Relaxed structures: ZrSe2O6

Biaxial strain was applied to ZrSe2O6 in the (0001) plane. Positive strain is tensile. Indices refer to the conventional cell of the ordered crystal (P-3m1). The atoms and the rest of the lattice relaxed, so that the only stress is the imposed one.

ZrSe2O6 (P-3m1), unstable to distortion according to a learned potential, relaxed in rev-vdW-DF2 (VASP):
{"group": "P-3m1", "cell": {"a": 5.605, "c": 5.314}, "sites": [["O", "6i", 0.1747, 0.3494, 0.2249], ["Se", "2d", "1/3", "2/3", 0.3663], ["Zr", "1a", 0, 0, 0]]}

ZrSe2O6 (P-3m1), unstable to distortion according to a learned potential, relaxed in HSE06+D3 (VASP) (doubtful: it relaxed to a cell whose proportions differ from the given one's by over 8%):
{"group": "P-3m1", "cell": {"a": 5.527, "c": 5.823}, "sites": [["O", "6i", 0.1755, 0.351, 0.2055], ["Se", "2d", "1/3", "2/3", 0.3301], ["Zr", "1a", 0, 0, 0]]}

ZrSe2O6 (P-3m1), -3% biaxial strain in the (0001) plane, relaxed in r2SCAN+D3(BJ) (VASP):
{"group": "P-3m1", "cell": {"a": 5.393, "c": 5.539}, "sites": [["O", "6i", 0.1733, 0.3466, 0.2269], ["Se", "2d", "1/3", "2/3", 0.365], ["Zr", "1a", 0, 0, 0]]}

ZrSe2O6 (P-3m1), -3% biaxial strain in the (0001) plane, relaxed in rev-vdW-DF2 (VASP):
{"group": "P-3m1", "cell": {"a": 5.437, "c": 5.555}, "sites": [["O", "6i", 0.1725, 0.345, 0.2271], ["Se", "2d", "1/3", "2/3", 0.3664], ["Zr", "1a", 0, 0, 0]]}

ZrSe2O6 (P-3m1), -3% biaxial strain in the (0001) plane, relaxed in HSE06+D3 (VASP) (doubtful: it relaxed to a cell whose proportions differ from the given one's by over 8%):
{"group": "P-3m1", "cell": {"a": 5.361, "c": 6.115}, "sites": [["O", "6i", 0.1731, 0.3462, 0.2065], ["Se", "2d", "1/3", "2/3", 0.3288], ["Zr", "1a", 0, 0, 0]]}

ZrSe2O6 (P-3m1), -1.5% biaxial strain in the (0001) plane, relaxed in r2SCAN+D3(BJ) (VASP):
{"group": "P-3m1", "cell": {"a": 5.477, "c": 5.41}, "sites": [["O", "6i", 0.1745, 0.3491, 0.2259], ["Se", "2d", "1/3", "2/3", 0.3654], ["Zr", "1a", 0, 0, 0]]}

ZrSe2O6 (P-3m1), -1.5% biaxial strain in the (0001) plane, relaxed in rev-vdW-DF2 (VASP):
{"group": "P-3m1", "cell": {"a": 5.521, "c": 5.435}, "sites": [["O", "6i", 0.1736, 0.3473, 0.226], ["Se", "2d", "1/3", "2/3", 0.3663], ["Zr", "1a", 0, 0, 0]]}

ZrSe2O6 (P-3m1), -1.5% biaxial strain in the (0001) plane, relaxed in HSE06+D3 (VASP) (doubtful: it relaxed to a cell whose proportions differ from the given one's by over 8%):
{"group": "P-3m1", "cell": {"a": 5.444, "c": 5.975}, "sites": [["O", "6i", 0.1743, 0.3486, 0.2058], ["Se", "2d", "1/3", "2/3", 0.3291], ["Zr", "1a", 0, 0, 0]]}

ZrSe2O6 (P-3m1), +1.5% biaxial strain in the (0001) plane, relaxed in r2SCAN+D3(BJ) (VASP):
{"group": "P-3m1", "cell": {"a": 5.644, "c": 5.163}, "sites": [["O", "6i", 0.1769, 0.3537, 0.2237], ["Se", "2d", "1/3", "2/3", 0.3659], ["Zr", "1a", 0, 0, 0]]}

ZrSe2O6 (P-3m1), +1.5% biaxial strain in the (0001) plane, relaxed in rev-vdW-DF2 (VASP):
{"group": "P-3m1", "cell": {"a": 5.689, "c": 5.202}, "sites": [["O", "6i", 0.1758, 0.3515, 0.2235], ["Se", "2d", "1/3", "2/3", 0.3656], ["Zr", "1a", 0, 0, 0]]}

ZrSe2O6 (P-3m1), +1.5% biaxial strain in the (0001) plane, relaxed in HSE06+D3 (VASP) (doubtful: it relaxed to a cell whose proportions differ from the given one's by over 8%):
{"group": "P-3m1", "cell": {"a": 5.61, "c": 5.67}, "sites": [["O", "6i", 0.1766, 0.3533, 0.2051], ["Se", "2d", "1/3", "2/3", 0.3313], ["Zr", "1a", 0, 0, 0]]}

ZrSe2O6 (P-3m1), +3% biaxial strain in the (0001) plane, relaxed in r2SCAN+D3(BJ) (VASP):
{"group": "P-3m1", "cell": {"a": 5.727, "c": 5.05}, "sites": [["O", "6i", 0.178, 0.3559, 0.2222], ["Se", "2d", "1/3", "2/3", 0.3655], ["Zr", "1a", 0, 0, 0]]}

ZrSe2O6 (P-3m1), +3% biaxial strain in the (0001) plane, relaxed in rev-vdW-DF2 (VASP):
{"group": "P-3m1", "cell": {"a": 5.773, "c": 5.102}, "sites": [["O", "6i", 0.1767, 0.3534, 0.2218], ["Se", "2d", "1/3", "2/3", 0.3643], ["Zr", "1a", 0, 0, 0]]}

ZrSe2O6 (P-3m1), +3% biaxial strain in the (0001) plane, relaxed in HSE06+D3 (VASP) (doubtful: it relaxed to a cell whose proportions differ from the given one's by over 8%):
{"group": "P-3m1", "cell": {"a": 5.693, "c": 5.527}, "sites": [["O", "6i", 0.1777, 0.3554, 0.2046], ["Se", "2d", "1/3", "2/3", 0.3321], ["Zr", "1a", 0, 0, 0]]}

ZrSe2O6 (P-3m1), +3% biaxial strain in the (0001) plane, other dimensions held, relaxed in r2SCAN+D3(BJ) (VASP):
{"group": "P-3m1", "cell": {"a": 5.727, "c": 5.282}, "sites": [["O", "6i", 0.1776, 0.3552, 0.2144], ["Se", "2d", "1/3", "2/3", 0.3503], ["Zr", "1a", 0, 0, 0]]}

ZrSe2O6 (P-3m1), +3% biaxial strain in the (0001) plane, other dimensions held, relaxed in rev-vdW-DF2 (VASP):
{"group": "P-3m1", "cell": {"a": 5.773, "c": 5.314}, "sites": [["O", "6i", 0.1764, 0.3527, 0.2149], ["Se", "2d", "1/3", "2/3", 0.3504], ["Zr", "1a", 0, 0, 0]]}

ZrSe2O6 (P-3m1), +3% biaxial strain in the (0001) plane, other dimensions held, relaxed in HSE06+D3 (VASP) (doubtful: it relaxed to a cell whose proportions differ from the given one's by over 8%):
{"group": "P-3m1", "cell": {"a": 5.693, "c": 5.823}, "sites": [["O", "6i", 0.1776, 0.3551, 0.1953], ["Se", "2d", "1/3", "2/3", 0.3158], ["Zr", "1a", 0, 0, 0]]}
